Hg3SiO5 (P4/nmm)

This crystal was modelled from Cd3SiO5 (P4/nmm) by replacing Cd by Hg.

Method
We optimised the atoms and lattice with plane-wave PBE in VASP, keeping the symmetry. We then ran mBJ (VASP) on the result. For comparison we relaxed it with the machine-learned potential MACE-MPA-0.

Computing times, on virtual CPUs of a shared server
Method | k-points | One run
PBE (VASP) | 3×3×4 | 2.5 min on 1 CPU
mBJ (VASP) | 3×3×4 | 31 min on 1 CPU
MACE-MPA-0 | n/a | under 1 s on 1 CPU
One run is the wall time to compute the 18-atom cell from scratch, at fixed geometry with those k-points, plus any analysis of its bands, orbitals and charges, which differs between methods.

A machine-learned potential finds that this structure, once disturbed, distorts and gains at least 35 meV per atom. Spin-orbit coupling is left out of the properties listed below, though the crystal holds Hg.

Structure
The crystal is tetragonal (P4/nmm). Its primitive cell in POSCAR format:
Hg3SiO5
1.0
7.0437 0 0
0 7.0437 0
0 0 5.2236
O Si Hg
10 2 6
Direct
0 0.5 0.4123
0.5 0 0.5877
0.3119 0.5 0.8089
0.6881 0.5 0.8089
0 0.1881 0.8089
0 0.8119 0.8089
0.5 0.3119 0.1911
0.1881 0 0.1911
0.5 0.6881 0.1911
0.8119 0 0.1911
0 0 0
0.5 0.5 0
0 0.5 0.9952
0.5 0 0.0048
0.25 0.25 0.5
0.25 0.75 0.5
0.75 0.25 0.5
0.75 0.75 0.5

Si has 4 O at 1.66 Å.

Stability
At 0 K, MACE-MPA-0 finds it unstable, with imaginary vibration at the zone centre (down to 139i cm⁻¹).

Properties
Band gap (eV): PBE gives 0.00, mBJ gives 0.83
Formation energy (eV/atom): PBE gives −1.030, MACE-MPA-0 gives −1.178
Volume per atom (Å³): PBE gives 14.40, MACE-MPA-0 gives 14.45

It has no band gap in PBE.